Crystal record: KLiHgAs (R3m)

KLiHgAs was modelled from KLiTlSb (R3m) by replacing Sb by As, then replacing Tl by Hg.

We optimised the atoms and lattice with plane-wave r2SCAN in VASP, keeping the symmetry. We then ran the hybrid HSE06 (VASP) on the result. For comparison we relaxed it with PBEsol (GPAW) and the machine-learned potential MACE-MPA-0.

Computing times, on virtual CPUs of a shared Intel Xeon server
Method | k-points | One run
r2SCAN (VASP) | 11×11×11 | not given
r2SCAN (GPAW) | 11×11×11 | 4.6 min on 8 CPUs
PBEsol (GPAW) | 11×11×11 | 4.6 min on 2 CPUs
SCAN (VASP) | 11×11×11 | not given
mBEEF (VASP) | 11×11×11 | not given
HSE06 (VASP) | 10×10×10 | not given
MACE-MPA-0 | n/a | under 1 s on 1 CPU
One run is the wall time to compute the 4-atom cell from scratch, at fixed geometry with those k-points, plus any analysis of its bands, orbitals and charges, which differs between methods. HSE06 (VASP) takes its exact exchange from every second k-point along each axis.

A machine-learned potential finds that this structure, once disturbed, distorts and gains at least 36 meV per atom. The Fermi velocity is from interpolated bands, which at times puts it 10 to 20% too low. HSE06 tends to make a metal's bands too wide and its moments too large, so a GGA is often nearer to measurement. The density of states is a broadened average over interpolated bands, and can be 20% or more from the value at the Fermi level itself.

The crystal is trigonal (R3m). Its primitive cell in POSCAR format:
KLiHgAs
1.0
-4.5135 0 0
2.2567 -3.9088 0
2.2567 1.3029 6.0682
Li K As Hg
1 1 1 1
Direct
0.6089 0.8044 0.4133
0.9889 0.9944 0.9833
0.9142 0.4571 0.3713
0.3942 0.1971 0.5913

Property | r2SCAN | HSE06 | PBEsol | MACE-MPA-0
Formation energy (eV/atom) | −0.400 | n/a | −0.314 | −0.361
Volume per atom (Å³) | 26.76 | n/a | 26.33 | 28.79
Bulk modulus (GPa) | n/a | n/a | n/a | 20
Density of states at E_F (states/eV per atom) | 0.62 | 0.54 | 0.64 | n/a
Mean Fermi velocity (10⁵ m/s) | 3.0 | 3.8 | 2.9 | n/a

It has no band gap in r2SCAN, and the states at the Fermi level are mainly As p and Hg s. It has none in HSE06 either.

At 0 K, MACE-MPA-0 finds it unstable, with imaginary vibration in a supercell of 32 atoms (down to 26i cm⁻¹).